Relaxed structures: BiTe2Br4

In BiTe2Br4, every Br atom was replaced by Cl or I. Each began in the structure of BiTe2Br4, and the atoms and the lattice relaxed within its symmetry.

BiTe2Br4 (P-1), relaxed in HSE06+D3 (VASP):
{"group": "P-1", "cell": {"a": 7.433, "b": 7.747, "c": 9.486, "alpha": 95.67, "beta": 98.49, "gamma": 98.88}, "sites": [["Bi", "2i", 0.2188, 0.4192, 0.3941], ["Br", "2i", 0.0317, 0.0819, 0.2894], ["Br", "2i", 0.0975, 0.4178, 0.6809], ["Br", "2i", 0.306, 0.4777, 0.1275], ["Br", "2i", 0.4719, 0.7505, 0.5175], ["Te", "2i", 0.2779, 0.8341, 0.9622], ["Te", "2i", 0.4068, 0.1214, 0.8491]]}

BiTe2Br4 (P-1), relaxed in rev-vdW-DF2 (VASP):
{"group": "P-1", "cell": {"a": 7.189, "b": 7.525, "c": 9.519, "alpha": 95.79, "beta": 99.41, "gamma": 95.86}, "sites": [["Bi", "2i", 0.2197, 0.4067, 0.3918], ["Br", "2i", 0.0437, 0.0533, 0.3055], ["Br", "2i", 0.1229, 0.4338, 0.6895], ["Br", "2i", 0.2965, 0.4602, 0.1211], ["Br", "2i", 0.4429, 0.7596, 0.505], ["Te", "2i", 0.2612, 0.8445, 0.9645], ["Te", "2i", 0.4126, 0.116, 0.8339]]}

BiTe2Br4 (P-1), relaxed in r2SCAN+D3(BJ) (VASP):
{"group": "P-1", "cell": {"a": 7.228, "b": 7.59, "c": 9.515, "alpha": 95.65, "beta": 99.09, "gamma": 96.56}, "sites": [["Bi", "2i", 0.2196, 0.4106, 0.3927], ["Br", "2i", 0.041, 0.064, 0.303], ["Br", "2i", 0.1144, 0.4277, 0.6865], ["Br", "2i", 0.301, 0.4642, 0.1248], ["Br", "2i", 0.4502, 0.7561, 0.5087], ["Te", "2i", 0.2677, 0.8413, 0.9626], ["Te", "2i", 0.4122, 0.1171, 0.8383]]}

BiTe2Br4 (P-1), relaxed in LDA (SIESTA):
{"group": "P-1", "cell": {"a": 6.998, "b": 7.279, "c": 9.381, "alpha": 96.15, "beta": 99.41, "gamma": 95.05}, "sites": [["Bi", "2i", 0.2202, 0.401, 0.3912], ["Br", "2i", 0.0449, 0.0364, 0.3096], ["Br", "2i", 0.1341, 0.4412, 0.6928], ["Br", "2i", 0.2944, 0.4572, 0.1167], ["Br", "2i", 0.4342, 0.7665, 0.4993], ["Te", "2i", 0.2477, 0.8519, 0.9644], ["Te", "2i", 0.4192, 0.1188, 0.8287]]}

BiTe2Cl4 (P-1), relaxed in rev-vdW-DF2 (VASP):
{"group": "P-1", "cell": {"a": 6.907, "b": 7.119, "c": 9.362, "alpha": 95.97, "beta": 99.07, "gamma": 95.53}, "sites": [["Bi", "2i", 0.2193, 0.4013, 0.3929], ["Cl", "2i", 0.043, 0.0532, 0.3063], ["Cl", "2i", 0.1188, 0.4371, 0.6807], ["Cl", "2i", 0.2956, 0.4526, 0.1333], ["Cl", "2i", 0.4441, 0.7552, 0.5009], ["Te", "2i", 0.2562, 0.8341, 0.9709], ["Te", "2i", 0.4047, 0.1119, 0.8276]]}

BiTe2Cl4 (P-1), relaxed in r2SCAN+D3(BJ) (VASP):
{"group": "P-1", "cell": {"a": 6.957, "b": 7.183, "c": 9.331, "alpha": 95.79, "beta": 98.66, "gamma": 96.4}, "sites": [["Bi", "2i", 0.2195, 0.4053, 0.3948], ["Cl", "2i", 0.0405, 0.0643, 0.303], ["Cl", "2i", 0.1084, 0.4305, 0.6798], ["Cl", "2i", 0.3039, 0.4575, 0.1382], ["Cl", "2i", 0.4514, 0.7524, 0.5062], ["Te", "2i", 0.2625, 0.8311, 0.9691], ["Te", "2i", 0.4049, 0.114, 0.832]]}

BiTe2Cl4 (P-1), relaxed in LDA (SIESTA) (doubtful: it relaxed to a cell whose proportions differ from the given one's by over 8%):
{"group": "P-1", "cell": {"a": 6.65, "b": 6.812, "c": 9.403, "alpha": 96.53, "beta": 99.19, "gamma": 94.35}, "sites": [["Bi", "2i", 0.2195, 0.3927, 0.3905], ["Cl", "2i", 0.0438, 0.0265, 0.3084], ["Cl", "2i", 0.1405, 0.4507, 0.6789], ["Cl", "2i", 0.2837, 0.4478, 0.1289], ["Cl", "2i", 0.4329, 0.7639, 0.4884], ["Te", "2i", 0.2394, 0.8409, 0.9729], ["Te", "2i", 0.4087, 0.1117, 0.8241]]}

BiTe2I4 (P-1), relaxed in rev-vdW-DF2 (VASP):
{"group": "P-1", "cell": {"a": 7.616, "b": 8.029, "c": 9.945, "alpha": 96.26, "beta": 99.88, "gamma": 95.76}, "sites": [["Bi", "2i", 0.2206, 0.411, 0.3913], ["I", "2i", 0.0444, 0.0492, 0.2996], ["I", "2i", 0.13, 0.4341, 0.6948], ["I", "2i", 0.2961, 0.4725, 0.1117], ["I", "2i", 0.441, 0.7646, 0.509], ["Te", "2i", 0.2688, 0.8587, 0.9565], ["Te", "2i", 0.4224, 0.1235, 0.8475]]}

BiTe2I4 (P-1), relaxed in r2SCAN+D3(BJ) (VASP):
{"group": "P-1", "cell": {"a": 7.671, "b": 8.11, "c": 9.976, "alpha": 96.08, "beta": 99.73, "gamma": 96.38}, "sites": [["Bi", "2i", 0.2202, 0.4158, 0.3912], ["I", "2i", 0.0415, 0.0599, 0.2968], ["I", "2i", 0.1227, 0.4281, 0.6903], ["I", "2i", 0.2974, 0.4752, 0.1142], ["I", "2i", 0.4485, 0.7605, 0.5114], ["Te", "2i", 0.2745, 0.857, 0.9542], ["Te", "2i", 0.4225, 0.124, 0.8522]]}

BiTe2I4 (P-1), relaxed in LDA (SIESTA):
{"group": "P-1", "cell": {"a": 7.47, "b": 7.81, "c": 9.752, "alpha": 96.49, "beta": 99.87, "gamma": 94.62}, "sites": [["Bi", "2i", 0.2223, 0.4065, 0.3923], ["I", "2i", 0.0469, 0.0389, 0.3055], ["I", "2i", 0.1357, 0.4382, 0.6998], ["I", "2i", 0.2999, 0.4712, 0.1096], ["I", "2i", 0.4313, 0.7697, 0.5066], ["Te", "2i", 0.2589, 0.8673, 0.9519], ["Te", "2i", 0.434, 0.1284, 0.8417]]}

BiTe2Cl4 (P-1), held on the lattice of BiTe2Br4, relaxed in HSE06+D3 (VASP):
{"group": "P-1", "cell": {"a": 7.436, "b": 7.766, "c": 9.472, "alpha": 95.67, "beta": 98.32, "gamma": 99.08}, "sites": [["Bi", "2i", 0.2208, 0.4344, 0.3957], ["Cl", "2i", 0.0311, 0.1305, 0.2726], ["Cl", "2i", 0.0786, 0.4013, 0.6599], ["Cl", "2i", 0.3198, 0.5037, 0.1499], ["Cl", "2i", 0.4904, 0.7333, 0.5289], ["Te", "2i", 0.2894, 0.8206, 0.9654], ["Te", "2i", 0.3943, 0.1112, 0.847]]}

BiTe2Cl4 (P-1), held on the lattice of BiTe2Br4, relaxed in rev-vdW-DF2 (VASP):
{"group": "P-1", "cell": {"a": 7.186, "b": 7.523, "c": 9.523, "alpha": 95.79, "beta": 99.43, "gamma": 95.83}, "sites": [["Bi", "2i", 0.2214, 0.4227, 0.3929], ["Cl", "2i", 0.0436, 0.0985, 0.2881], ["Cl", "2i", 0.1043, 0.4154, 0.6686], ["Cl", "2i", 0.3074, 0.4846, 0.1414], ["Cl", "2i", 0.4635, 0.7435, 0.5151], ["Te", "2i", 0.2752, 0.8273, 0.9594], ["Te", "2i", 0.4008, 0.1192, 0.8378]]}

BiTe2Cl4 (P-1), held on the lattice of BiTe2Br4, relaxed in r2SCAN+D3(BJ) (VASP):
{"group": "P-1", "cell": {"a": 7.221, "b": 7.579, "c": 9.525, "alpha": 95.68, "beta": 99.19, "gamma": 96.42}, "sites": [["Bi", "2i", 0.2213, 0.4262, 0.3941], ["Cl", "2i", 0.0407, 0.1091, 0.2859], ["Cl", "2i", 0.0988, 0.4125, 0.6667], ["Cl", "2i", 0.3131, 0.4889, 0.1462], ["Cl", "2i", 0.4704, 0.7405, 0.5187], ["Te", "2i", 0.2815, 0.8248, 0.9602], ["Te", "2i", 0.3992, 0.1156, 0.8401]]}

BiTe2Cl4 (P-1), held on the lattice of BiTe2Br4, relaxed in LDA (SIESTA):
{"group": "P-1", "cell": {"a": 6.993, "b": 7.276, "c": 9.404, "alpha": 96.16, "beta": 99.26, "gamma": 95.03}, "sites": [["Bi", "2i", 0.2231, 0.4202, 0.3925], ["Cl", "2i", 0.0467, 0.0846, 0.2863], ["Cl", "2i", 0.116, 0.4208, 0.6717], ["Cl", "2i", 0.315, 0.4838, 0.1386], ["Cl", "2i", 0.4585, 0.7527, 0.5084], ["Te", "2i", 0.2649, 0.8299, 0.955], ["Te", "2i", 0.4072, 0.1285, 0.8358]]}
